Relaxed structures: HgSe

The crystal structure of HgSe was changed from rocksalt to I4/mmm or wurtzite. The composition was held, and the atoms and the lattice relaxed within each structure's symmetry.

HgSe (Fm-3m), started as rocksalt, unstable to distortion according to a learned potential, relaxed in r2SCAN (our DFT code):
{"group": "Fm-3m", "cell": {"a": 5.738}, "sites": [["Hg", "4a", 0, 0, 0], ["Se", "4b", 0, 0, 0.5]]}

HgSe (Fm-3m), started as rocksalt, unstable to distortion according to a learned potential, relaxed in PBEsol (Quantum ESPRESSO):
{"group": "Fm-3m", "cell": {"a": 5.662}, "sites": [["Hg", "4a", 0, 0, 0], ["Se", "4b", 0, 0, 0.5]]}

HgSe (Fm-3m), started as rocksalt, unstable to distortion according to a learned potential, relaxed in LDA (VASP):
{"group": "Fm-3m", "cell": {"a": 5.632}, "sites": [["Hg", "4a", 0, 0, 0], ["Se", "4b", 0, 0, 0.5]]}

HgSe (Fm-3m), started as rocksalt, unstable to distortion according to a learned potential, relaxed in MS2 (GPAW):
{"group": "Fm-3m", "cell": {"a": 5.694}, "sites": [["Hg", "4a", 0, 0, 0], ["Se", "4b", 0, 0, 0.5]]}

HgSe (Fm-3m), started as rocksalt, unstable to distortion according to a learned potential, relaxed in optB88-vdW (CP2K):
{"group": "Fm-3m", "cell": {"a": 5.838}, "sites": [["Hg", "4a", 0, 0, 0], ["Se", "4b", 0, 0, 0.5]]}

HgSe (P63mc), relaxed in r2SCAN (our DFT code):
{"group": "P6_3mc", "cell": {"a": 4.372, "c": 7.15}, "sites": [["Hg", "2b", "1/3", "2/3", 0.0002], ["Se", "2b", "1/3", "2/3", 0.3758]]}

HgSe (P63mc), relaxed in LDA (VASP):
{"group": "P6_3mc", "cell": {"a": 4.302, "c": 7.034}, "sites": [["Hg", "2b", "1/3", "2/3", 0.0002], ["Se", "2b", "1/3", "2/3", 0.3758]]}

HgSe (P63mc), relaxed in OFR2 (VASP):
{"group": "P6_3mc", "cell": {"a": 4.351, "c": 7.115}, "sites": [["Hg", "2b", "1/3", "2/3", 0.0002], ["Se", "2b", "1/3", "2/3", 0.3758]]}

HgSe (P63mc), relaxed in MS2 (GPAW):
{"group": "P6_3mc", "cell": {"a": 4.359, "c": 7.121}, "sites": [["Hg", "2b", "1/3", "2/3", 0.0001], ["Se", "2b", "1/3", "2/3", 0.3759]]}

HgSe (P63mc), relaxed in optB88-vdW (CP2K):
{"group": "P6_3mc", "cell": {"a": 4.446, "c": 7.295}, "sites": [["Hg", "2b", "1/3", "2/3", 0.0007], ["Se", "2b", "1/3", "2/3", 0.3753]]}
